Relaxed structures: Y3Fe4Si4

In Y3Fe4Si4, one Y atom in 9 was replaced by Sc or Ti. All runs used one cell of 33 atoms, in which the atoms and the lattice relaxed.

Y3Fe4Si4 (I-42m), relaxed in r2SCAN:
{"group": "I-42m", "cell": {"a": 7.077, "c": 7.076}, "sites": [["Fe", "8i", 0.1285, 0.1285, 0.8715], ["Si", "8i", 0.1889, 0.1889, 0.1889], ["Y", "2b", 0, 0, 0.5], ["Y", "4c", 0, 0.5, 0]]}

Y3Fe4Si4 (I-42m), relaxed in PBEsol:
{"group": "I-42m", "cell": {"a": 7.034, "c": 7.033}, "sites": [["Fe", "8i", 0.127, 0.127, 0.873], ["Si", "8i", 0.1907, 0.1907, 0.1907], ["Y", "2b", 0, 0, 0.5], ["Y", "4c", 0, 0.5, 0]]}

Y3Fe4Si4 (I-42m), relaxed in r2SCAN+SOC:
{"group": "I-42m", "cell": {"a": 7.077, "c": 7.076}, "sites": [["Fe", "8i", 0.1285, 0.1285, 0.1285], ["Si", "8i", 0.1889, 0.1889, 0.8111], ["Y", "2b", 0, 0, 0.5], ["Y", "4c", 0, 0.5, 0]]}

Y3Fe4Si4 (I-42m), relaxed in HSE06:
{"group": "I-42m", "cell": {"a": 7.046, "c": 7.037}, "sites": [["Fe", "8i", 0.1317, 0.1317, 0.868], ["Si", "8i", 0.1853, 0.1853, 0.1853], ["Y", "2b", 0, 0, 0.5], ["Y", "4c", 0, 0.5, 0]]}

Sc substituting for Y in Y3Fe4Si4 (I-42m), 1 in 9, relaxed in r2SCAN:
{"group": "I-42m", "cell": {"a": 7.088, "c": 20.966}, "sites": [["Fe", "8i", 0.1274, 0.1274, 0.9567], ["Fe", "8i", 0.1276, 0.1276, 0.6213], ["Fe", "8i", 0.1283, 0.1283, 0.2913], ["Sc", "2b", 0, 0, 0.5], ["Si", "8i", 0.1863, 0.1863, 0.3991], ["Si", "8i", 0.1883, 0.1883, 0.0629], ["Si", "8i", 0.1895, 0.1895, 0.7288], ["Y", "4c", 0, 0.5, 0], ["Y", "4e", 0, 0, 0.1676], ["Y", "8h", 0, 0.5, 0.1661]]}

Sc substituting for Y in Y3Fe4Si4 (I-42m), 1 in 9, relaxed in PBEsol:
{"group": "I-42m", "cell": {"a": 7.046, "c": 20.837}, "sites": [["Fe", "8i", 0.1259, 0.1259, 0.9571], ["Fe", "8i", 0.1261, 0.1261, 0.6219], ["Fe", "8i", 0.127, 0.127, 0.2917], ["Sc", "2b", 0, 0, 0.5], ["Si", "8i", 0.1881, 0.1881, 0.3996], ["Si", "8i", 0.1903, 0.1903, 0.0634], ["Si", "8i", 0.1912, 0.1912, 0.7294], ["Y", "4c", 0, 0.5, 0], ["Y", "4e", 0, 0, 0.1675], ["Y", "8h", 0, 0.5, 0.1661]]}

Sc substituting for Y in Y3Fe4Si4 (I-42m), 1 in 9, relaxed in r2SCAN+SOC:
{"group": "I-42m", "cell": {"a": 7.088, "c": 20.968}, "sites": [["Fe", "8i", 0.1273, 0.1273, 0.9567], ["Fe", "8i", 0.1276, 0.1276, 0.6213], ["Fe", "8i", 0.1283, 0.1283, 0.2913], ["Sc", "2b", 0, 0, 0.5], ["Si", "8i", 0.1863, 0.1863, 0.3991], ["Si", "8i", 0.1883, 0.1883, 0.0629], ["Si", "8i", 0.1896, 0.1896, 0.7288], ["Y", "4c", 0, 0.5, 0], ["Y", "4e", 0, 0, 0.1676], ["Y", "8h", 0, 0.5, 0.1661]]}

Sc substituting for Y in Y3Fe4Si4 (I-42m), 1 in 9, relaxed in HSE06:
{"group": "I-42m", "cell": {"a": 7.058, "c": 20.844}, "sites": [["Fe", "8i", 0.1306, 0.1306, 0.9554], ["Fe", "8i", 0.1307, 0.1307, 0.6201], ["Fe", "8i", 0.1312, 0.1312, 0.2903], ["Sc", "2b", 0, 0, 0.5], ["Si", "8i", 0.1825, 0.1825, 0.3983], ["Si", "8i", 0.1848, 0.1848, 0.0617], ["Si", "8i", 0.1866, 0.1866, 0.7272], ["Y", "4c", 0, 0.5, 0], ["Y", "4e", 0, 0, 0.1679], ["Y", "8h", 0, 0.5, 0.166]]}

Ti substituting for Y in Y3Fe4Si4 (I-42m), 1 in 9, relaxed in r2SCAN:
{"group": "I-42m", "cell": {"a": 7.103, "c": 20.704}, "sites": [["Fe", "8i", 0.1265, 0.1265, 0.6184], ["Fe", "8i", 0.1267, 0.1267, 0.956], ["Fe", "8i", 0.1279, 0.1279, 0.2922], ["Si", "8i", 0.1843, 0.1843, 0.4019], ["Si", "8i", 0.1873, 0.1873, 0.0627], ["Si", "8i", 0.1906, 0.1906, 0.7279], ["Ti", "2b", 0, 0, 0.5], ["Y", "4c", 0, 0.5, 0], ["Y", "4e", 0, 0, 0.1688], ["Y", "8h", 0, 0.5, 0.1657]]}

Ti substituting for Y in Y3Fe4Si4 (I-42m), 1 in 9, relaxed in PBEsol:
{"group": "I-42m", "cell": {"a": 7.062, "c": 20.577}, "sites": [["Fe", "8i", 0.125, 0.125, 0.6192], ["Fe", "8i", 0.125, 0.125, 0.9564], ["Fe", "8i", 0.1265, 0.1265, 0.2926], ["Si", "8i", 0.1861, 0.1861, 0.4023], ["Si", "8i", 0.1895, 0.1895, 0.0632], ["Si", "8i", 0.1923, 0.1923, 0.7286], ["Ti", "2b", 0, 0, 0.5], ["Y", "4c", 0, 0.5, 0], ["Y", "4e", 0, 0, 0.1685], ["Y", "8h", 0, 0.5, 0.1656]]}

Ti substituting for Y in Y3Fe4Si4 (I-42m), 1 in 9, relaxed in r2SCAN+SOC:
{"group": "I-42m", "cell": {"a": 7.103, "c": 20.706}, "sites": [["Fe", "8i", 0.1265, 0.1265, 0.6185], ["Fe", "8i", 0.1267, 0.1267, 0.956], ["Fe", "8i", 0.1278, 0.1278, 0.2923], ["Si", "8i", 0.1843, 0.1843, 0.4019], ["Si", "8i", 0.1873, 0.1873, 0.0627], ["Si", "8i", 0.1906, 0.1906, 0.7279], ["Ti", "2b", 0, 0, 0.5], ["Y", "4c", 0, 0.5, 0], ["Y", "4e", 0, 0, 0.1688], ["Y", "8h", 0, 0.5, 0.1657]]}

Ti substituting for Y in Y3Fe4Si4 (I-42m), 1 in 9, relaxed in HSE06:
{"group": "I-42m", "cell": {"a": 7.066, "c": 20.597}, "sites": [["Fe", "8i", 0.1287, 0.1287, 0.6176], ["Fe", "8i", 0.1296, 0.1296, 0.9549], ["Fe", "8i", 0.1305, 0.1305, 0.2916], ["Si", "8i", 0.1806, 0.1806, 0.4019], ["Si", "8i", 0.1847, 0.1847, 0.0617], ["Si", "8i", 0.1882, 0.1882, 0.7261], ["Ti", "2b", 0, 0, 0.5], ["Y", "4c", 0, 0.5, 0], ["Y", "4e", 0, 0, 0.169], ["Y", "8h", 0, 0.5, 0.1655]]}
